Crystal record: CoTaNbSe6 (Cm)

CoTaNbSe6 was modelled from CoTa2Se6 (C2/m) by replacing 50% of the Ta by Nb in an ordered pattern.

Method
VASP relaxed the cell in r2SCAN+rVV10, with PBE PAW potentials (Co, Se, Nb_sv, Ta_pv), a 450 eV cutoff, Gaussian smearing of 0.1 eV. That geometry also served for MGGAC (VASP). A copy was also relaxed with rev-vdW-DF2 (VASP).

Computing times, on virtual CPUs of a shared Intel Xeon server
Method | k-points | One run
r2SCAN+rVV10 (VASP) | 10×10×10 | not given
rev-vdW-DF2 (VASP) | 10×10×10 | not given
MGGAC (VASP) | 10×10×10 | not given
PBEsol+DMFT (w2dynamics) | 10×10×10 | 27 min on 16 CPUs
One run is the wall time to compute the 9-atom cell from scratch, at fixed geometry with those k-points, plus any analysis of its bands, orbitals and charges, which differs between methods. DMFT's k-points and times are for primitive cells, which can have fewer atoms, and one run covers its bands and all the iterations of its loop.

A machine-learned potential finds that this structure, once disturbed, distorts and gains at least 6 meV per atom. The properties listed below are for a state with no moment on Co. MGGAC is a meta-GGA whose exchange comes from a model hole and depends on the kinetic energy density alone. The density of states is a broadened average over interpolated bands, and can be 20% or more from the value at the Fermi level itself.

Structure
The crystal is monoclinic (Cm). Its primitive cell in POSCAR format:
CoTaNbSe6
1.0
0 -3.3563 0
-6.3486 1.6781 -0.1727
-1.136 1.6781 -9.1905
Co Se Nb Ta
1 6 1 1
Direct
0.0004 0 0.0008
0.9983 0.221 0.7756
0.0011 0.7784 0.2238
0.7929 0.7024 0.8834
0.2069 0.2977 0.1161
0.6592 0.7803 0.5381
0.341 0.2194 0.4627
0.6766 0.0679 0.2853
0.3236 0.9329 0.7142

Properties
Property | Method and value
Formation energy (eV/atom) | r2SCAN+rVV10 gives −0.696, rev-vdW-DF2 gives −0.627
Volume per atom (Å³) | r2SCAN+rVV10 gives 21.69, rev-vdW-DF2 gives 21.41
Density of states within 0.4 eV of E_F (states/eV per atom) | r2SCAN+rVV10 gives 0.48, rev-vdW-DF2 gives 0.68, MGGAC gives 0.39

It has no band gap in r2SCAN+rVV10, and the states at the Fermi level are mainly Co d and Se p. Dynamical mean-field theory (PBEsol+DMFT in w2dynamics; U = 7.3 eV and J = 0.88 eV on Co d; U = 3 eV and J = 0.48 eV on Nb d; a static U of 3 eV on Se p) describes the paramagnet at 600 K. Such results depend on U and J, and some true Mott insulators stay metals. The paramagnet is a Fermi liquid. It has a mass enhancement of 2.7 and unscreened d moments of up to 0.9 μB.